Relaxed structures: IrTe2

Films of IrTe2 with (010) faces were cut to different thicknesses. Each has the bulk's composition, and bare surfaces. The in-plane lattice was held at the bulk's, and all atoms relaxed.

IrTe2 (C2/m), relaxed in PBEsol (Quantum ESPRESSO):
{"group": "C2/m", "cell": {"a": 20.053, "b": 4.036, "c": 5.291, "beta": 90.73}, "sites": [["Ir", "2c", 0, 0, 0.5], ["Ir", "4i", 0.1598, 0.5, 0.9998], ["Te", "4i", 0.0447, 0.5, 0.2225], ["Te", "4i", 0.1213, 0, 0.7121], ["Te", "4i", 0.2204, 0, 0.2455]]}

The (010) surface of IrTe2 (C2/m), 4.0 Å film, relaxed in PBEsol (Quantum ESPRESSO):
18
Lattice="5.2908 -0.0008 0 -0.2534 20.0515 0 0 0 15.0103" pbc="T T F"
Te 1.577 7.875 6.035
Te 3.46 12.176 6.035
Te 3.504 5.115 6.364
Te 1.533 14.936 6.364
Te 0.922 1.31 6.69
Te 4.116 18.741 6.69
Ir 2.519 10.025 7.023
Ir 5.162 3.524 7.535
Ir 0.002 6.501 7.475
Ir 5.035 13.55 7.475
Ir -0.125 16.527 7.535
Ir 2.645 0 7.987
Te 4.242 8.715 8.32
Te 0.795 11.335 8.32
Te 1.66 4.91 8.647
Te 3.378 15.14 8.647
Te 3.587 2.15 8.976
Te 1.45 17.901 8.976

The (010) surface of IrTe2 (C2/m), 6.0 Å film, relaxed in PBEsol (Quantum ESPRESSO):
27
Lattice="5.2908 -0.0008 0 -0.2534 20.0515 0 0 0 17.0205" pbc="T T F"
Te 1.47 7.712 6.404
Te 3.568 12.339 6.404
Te 1.126 0.951 6.475
Te 4.1 5.586 6.515
Te 0.938 14.465 6.515
Te 3.911 19.1 6.475
Ir -0.037 3.25 6.796
Ir 2.519 10.025 6.783
Ir 5.075 16.8 6.796
Ir 2.645 0 8.51
Te 3.644 2.391 8.51
Te 1.448 4.49 8.51
Ir 0.115 6.82 8.51
Te 4.089 9.056 8.51
Te 0.948 10.995 8.51
Ir 4.923 13.23 8.51
Te 3.589 15.561 8.51
Te 1.393 17.66 8.51
Ir -0.037 3.25 10.225
Ir 2.519 10.025 10.237
Ir 5.075 16.8 10.225
Te 1.126 0.951 10.546
Te 4.1 5.586 10.505
Te 0.938 14.465 10.505
Te 3.911 19.1 10.546
Te 1.47 7.712 10.616
Te 3.568 12.339 10.616

The (010) surface of IrTe2 (C2/m), 8.0 Å film, relaxed in PBEsol (Quantum ESPRESSO):
36
Lattice="5.2908 -0.0008 0 -0.2534 20.0515 0 0 0 19.0308" pbc="T T F"
Te 1.122 0.999 6.384
Te 4.108 5.6 6.436
Te 0.929 14.451 6.436
Te 3.915 19.052 6.384
Te 1.47 7.721 6.453
Te 3.567 12.33 6.453
Ir 5.201 3.249 6.751
Ir -0.164 16.802 6.751
Ir 2.519 10.025 6.901
Ir 2.645 0 8.405
Te 3.65 2.416 8.524
Ir 0.011 6.808 8.52
Ir 5.026 13.242 8.52
Te 1.387 17.634 8.524
Te 1.271 4.423 8.588
Te 3.766 15.628 8.588
Te 4.048 9.095 8.659
Te 0.989 10.956 8.659
Te 1.116 0.93 10.372
Te 3.893 5.602 10.443
Te 1.144 14.449 10.443
Te 3.921 19.121 10.372
Ir 5.153 3.217 10.511
Te 1.514 7.609 10.507
Te 3.524 12.442 10.507
Ir -0.115 16.834 10.511
Ir 2.519 10.025 10.626
Ir 2.645 0 12.13
Ir -0.037 6.776 12.28
Ir 5.074 13.275 12.28
Te 3.694 2.304 12.578
Te 1.056 4.425 12.595
Te 4.042 9.026 12.647
Te 0.995 11.025 12.647
Te 3.982 15.626 12.595
Te 1.344 17.747 12.578
